Relaxed structures: GaN

In GaN, one Ga atom in 18 was replaced by Ca or Zr. All runs used one cell of 36 atoms, in which the atoms and the lattice relaxed.

GaN (P63mc), relaxed in GAM (VASP):
{"group": "P6_3mc", "cell": {"a": 3.253, "c": 5.295}, "sites": [["Ga", "2b", "1/3", "2/3", 0.9996], ["N", "2b", "1/3", "2/3", 0.3773]]}

Ca substituting for Ga in GaN (P63mc), 1 in 18, spin-polarized, relaxed in r2SCAN (VASP):
{"group": "R3m", "cell": {"a": 9.659, "c": 15.705}, "sites": [["Ca", "3a", 0, 0, 0.4493], ["Ga", "3a", 0, 0, 0.1119], ["Ga", "3a", 0, 0, 0.7771], ["Ga", "9b", 0.1049, 0.5525, 0.2798], ["Ga", "9b", 0.1108, 0.2216, 0.2753], ["Ga", "9b", 0.1111, 0.2221, 0.9445], ["Ga", "18c", 0.0005, 0.3362, 0.444], ["N", "3a", 0, 0, 0.3054], ["N", "3a", 0, 0, 0.6492], ["N", "3a", 0, 0, 0.9854], ["N", "9b", 0.0782, 0.5391, 0.1585], ["N", "9b", 0.1089, 0.5544, 0.8166], ["N", "9b", 0.1108, 0.2215, 0.8186], ["N", "18c", 0.0022, 0.3349, 0.9861]]}

Ca substituting for Ga in GaN (P63mc), 1 in 18, spin-polarized, relaxed in PBEsol (VASP):
{"group": "R3m", "cell": {"a": 9.633, "c": 15.672}, "sites": [["Ca", "3a", 0, 0, 0.1156], ["Ga", "3a", 0, 0, 0.4439], ["Ga", "3a", 0, 0, 0.7785], ["Ga", "9b", 0.1051, 0.5526, 0.9464], ["Ga", "9b", 0.1108, 0.2217, 0.9421], ["Ga", "9b", 0.1111, 0.2221, 0.611], ["Ga", "18c", 0.0006, 0.3359, 0.1107], ["N", "3a", 0, 0, 0.3162], ["N", "3a", 0, 0, 0.652], ["N", "3a", 0, 0, 0.9722], ["N", "9b", 0.0791, 0.5395, 0.8252], ["N", "9b", 0.1089, 0.5545, 0.4833], ["N", "9b", 0.1109, 0.2217, 0.4852], ["N", "18c", 0.0022, 0.3349, 0.6528]]}

Ca substituting for Ga in GaN (P63mc), 1 in 18, spin-polarized, relaxed in GAM (VASP):
{"group": "R3m", "cell": {"a": 9.85, "c": 16.028}, "sites": [["Ca", "3a", 0, 0, 0.4477], ["Ga", "3a", 0, 0, 0.1116], ["Ga", "3a", 0, 0, 0.7779], ["Ga", "9b", 0.105, 0.5525, 0.2796], ["Ga", "9b", 0.1104, 0.2208, 0.2749], ["Ga", "9b", 0.1109, 0.5554, 0.6117], ["Ga", "18c", 0.0012, 0.3359, 0.4443], ["N", "3a", 0, 0, 0.3054], ["N", "3a", 0, 0, 0.6498], ["N", "3a", 0, 0, 0.9852], ["N", "9b", 0.0813, 0.5406, 0.1582], ["N", "9b", 0.1086, 0.5543, 0.8164], ["N", "9b", 0.111, 0.2219, 0.8188], ["N", "18c", 0.0021, 0.3351, 0.9862]]}

Zr substituting for Ga in GaN (P63mc), 1 in 18, relaxed in r2SCAN (VASP):
{"group": "R3m", "cell": {"a": 9.67, "c": 15.718}, "sites": [["Ga", "3a", 0, 0, 0.1107], ["Ga", "3a", 0, 0, 0.7767], ["Ga", "9b", 0.1069, 0.5535, 0.2802], ["Ga", "9b", 0.1076, 0.5538, 0.9427], ["Ga", "9b", 0.1107, 0.2213, 0.9443], ["Ga", "18c", 0.0046, 0.334, 0.7775], ["N", "3a", 0, 0, 0.3152], ["N", "3a", 0, 0, 0.6494], ["N", "3a", 0, 0, 0.9853], ["N", "9b", 0.0993, 0.5496, 0.1543], ["N", "9b", 0.1106, 0.2212, 0.8186], ["N", "9b", 0.1108, 0.5554, 0.8183], ["N", "18c", 0.0012, 0.3337, 0.9858], ["Zr", "3a", 0, 0, 0.4466]]}

Zr substituting for Ga in GaN (P63mc), 1 in 18, relaxed in PBEsol (VASP):
{"group": "R3m", "cell": {"a": 9.645, "c": 15.684}, "sites": [["Ga", "3a", 0, 0, 0.1108], ["Ga", "3a", 0, 0, 0.777], ["Ga", "9b", 0.1072, 0.5536, 0.2803], ["Ga", "9b", 0.1075, 0.5538, 0.9427], ["Ga", "9b", 0.1107, 0.2214, 0.9443], ["Ga", "18c", 0.0044, 0.334, 0.7774], ["N", "3a", 0, 0, 0.3152], ["N", "3a", 0, 0, 0.6497], ["N", "3a", 0, 0, 0.9854], ["N", "9b", 0.0994, 0.5497, 0.1543], ["N", "9b", 0.1107, 0.2213, 0.8186], ["N", "9b", 0.1107, 0.5554, 0.8183], ["N", "18c", 0.0012, 0.3337, 0.9858], ["Zr", "3a", 0, 0, 0.4465]]}

Zr substituting for Ga in GaN (P63mc), 1 in 18, relaxed in GAM (VASP):
{"group": "R3m", "cell": {"a": 9.867, "c": 16.041}, "sites": [["Ga", "3a", 0, 0, 0.1112], ["Ga", "3a", 0, 0, 0.7776], ["Ga", "9b", 0.1071, 0.5535, 0.9429], ["Ga", "9b", 0.1079, 0.554, 0.2801], ["Ga", "9b", 0.1106, 0.2213, 0.9447], ["Ga", "18c", 0.0043, 0.334, 0.7775], ["N", "3a", 0, 0, 0.3165], ["N", "3a", 0, 0, 0.6502], ["N", "3a", 0, 0, 0.9855], ["N", "9b", 0.1037, 0.5518, 0.1531], ["N", "9b", 0.1106, 0.5553, 0.8185], ["N", "9b", 0.1109, 0.2217, 0.8187], ["N", "18c", 0.0001, 0.334, 0.6523], ["Zr", "3a", 0, 0, 0.4456]]}
